Ba2Sr2Hf3ZrO12 (P-1)

Ba2Sr2Hf3ZrO12 was built from BaSrHf2O6 (Cmcm; itself made from SrHfO3 by substitution) by replacing 25% of the Hf by Zr in an ordered pattern.

How was it computed?
Structure relaxed by r2SCAN in the program VASP. Also run on that structure: the hybrid HSE06 (VASP). Relaxed separately: PBE (VASP).

Computing times, on virtual CPUs of a shared server
Method | k-points | One run
r2SCAN (VASP) | 4×4×3 | not given
r2SCAN (GPAW) | 4×4×3 | 48 min on 8 CPUs
PBE (VASP) | 4×4×3 | not given
HSE06 (VASP) | 2×2×2 | not given
One run is the wall time to compute the 20-atom cell from scratch, at fixed geometry with those k-points, plus any analysis of its bands, orbitals and charges, which differs between methods.

Where are the atoms?
data_Ba2Sr2Hf3ZrO12
_symmetry_space_group_name_H-M 'P-1'
_symmetry_Int_Tables_number 2
_cell_length_a 5.852
_cell_length_b 5.855
_cell_length_c 8.254
_cell_angle_alpha 89.97
_cell_angle_beta 89.96
_cell_angle_gamma 89.66
loop_
_atom_site_label
_atom_site_fract_x
_atom_site_fract_y
_atom_site_fract_z
O1 0.4623 0.0288 0.2502
O2 0.0269 0.4586 0.2517
O3 0.2404 0.2403 0.5324
O4 0.228 0.2249 0.9663
O5 0.2698 0.7331 0.0014
O6 0.2531 0.747 0.4985
Sr1 0.0059 0.0052 0.2524
Ba1 0.5037 0.5035 0.2508
Zr1 0 0.5 0
Hf1 0 0.5 0.5
Hf2 0.5 0 0
Hf3 0.5 0 0.5

What is known of its stability?
At 0 K, the machine-learned potential MACE-MPA-0+D3(BJ) finds no imaginary vibration in a supercell of 80 atoms.

What does the calculation predict?
Method | Band gap (eV) | Formation energy (eV/atom) | Volume per atom (Å³) | Harmonic-mean electron mass (m_e)
r2SCAN | 4.24 | −3.713 | 14.14 | 0.571
HSE06 | 5.23 | n/a | n/a | n/a
PBE | 3.68 | −3.375 | 14.42 | 0.577

In r2SCAN the gap is nearly direct; the valence edge is mainly O p; the conduction edge is mainly Hf d and Zr d.